Relaxed structures: Al2NP

In Al2NP, one P atom in 7 was replaced by S, Ge or Se. All runs used one cell of 28 atoms, in which the atoms and the lattice relaxed.

Al2NP (R-3m), relaxed in r2SCAN (VASP):
{"group": "R-3m", "cell": {"a": 3.153, "c": 16.437}, "sites": [["Al", "6c", 0, 0, 0.2369], ["N", "3b", 0, 0, 0.5], ["P", "3a", 0, 0, 0]]}

S substituting for P in Al2NP (R-3m), 1 in 7, relaxed in r2SCAN (VASP):
{"group": "R-3", "cell": {"a": 8.415, "c": 16.236}, "sites": [["Al", "6c", 0, 0, 0.2376], ["Al", "18f", 0.0479, 0.8066, 0.9032], ["Al", "18f", 0.0479, 0.811, 0.4281], ["N", "3b", 0, 0, 0.5], ["N", "18f", 0.0461, 0.812, 0.165], ["P", "18f", 0.0496, 0.8092, 0.6667], ["S", "3a", 0, 0, 0]]}

S substituting for P in Al2NP (R-3m), 1 in 7, relaxed in PBE (Quantum ESPRESSO):
{"group": "R-3", "cell": {"a": 8.481, "c": 16.413}, "sites": [["Al", "6c", 0, 0, 0.2372], ["Al", "18f", 0.0477, 0.8108, 0.4284], ["Al", "18f", 0.0479, 0.8067, 0.9031], ["N", "3b", 0, 0, 0.5], ["N", "18f", 0.0463, 0.8121, 0.1649], ["P", "18f", 0.0493, 0.8092, 0.6668], ["S", "3a", 0, 0, 0]]}

Ge substituting for P in Al2NP (R-3m), 1 in 7, relaxed in r2SCAN (VASP):
{"group": "R-3", "cell": {"a": 8.309, "c": 16.737}, "sites": [["Al", "6c", 0, 0, 0.243], ["Al", "18f", 0.0425, 0.2358, 0.8956], ["Al", "18f", 0.063, 0.2396, 0.4261], ["Ge", "3a", 0, 0, 0], ["N", "3b", 0, 0, 0.5], ["N", "18f", 0.0448, 0.2349, 0.171], ["P", "18f", 0.0638, 0.2529, 0.666]]}

Ge substituting for P in Al2NP (R-3m), 1 in 7, relaxed in PBE (Quantum ESPRESSO):
{"group": "R-3", "cell": {"a": 8.375, "c": 16.983}, "sites": [["Al", "6c", 0, 0, 0.2442], ["Al", "18f", 0.0406, 0.2345, 0.8935], ["Al", "18f", 0.0666, 0.2395, 0.4251], ["Ge", "3a", 0, 0, 0], ["N", "3b", 0, 0, 0.5], ["N", "18f", 0.0434, 0.232, 0.1719], ["P", "18f", 0.0679, 0.2574, 0.6656]]}

Se substituting for P in Al2NP (R-3m), 1 in 7, relaxed in r2SCAN (VASP):
{"group": "R-3", "cell": {"a": 8.454, "c": 16.326}, "sites": [["Al", "6c", 0, 0, 0.2365], ["Al", "18f", 0.0441, 0.8102, 0.4275], ["Al", "18f", 0.0461, 0.7963, 0.9021], ["N", "3b", 0, 0, 0.5], ["N", "18f", 0.0481, 0.8092, 0.1658], ["P", "18f", 0.0472, 0.8089, 0.6683], ["Se", "3a", 0, 0, 0]]}

Se substituting for P in Al2NP (R-3m), 1 in 7, relaxed in PBE (Quantum ESPRESSO):
{"group": "R-3", "cell": {"a": 8.513, "c": 16.54}, "sites": [["Al", "6c", 0, 0, 0.2353], ["Al", "18f", 0.0435, 0.81, 0.428], ["Al", "18f", 0.0447, 0.7945, 0.902], ["N", "3b", 0, 0, 0.5], ["N", "18f", 0.0502, 0.8099, 0.1658], ["P", "18f", 0.0468, 0.8092, 0.6691], ["Se", "3a", 0, 0, 0]]}
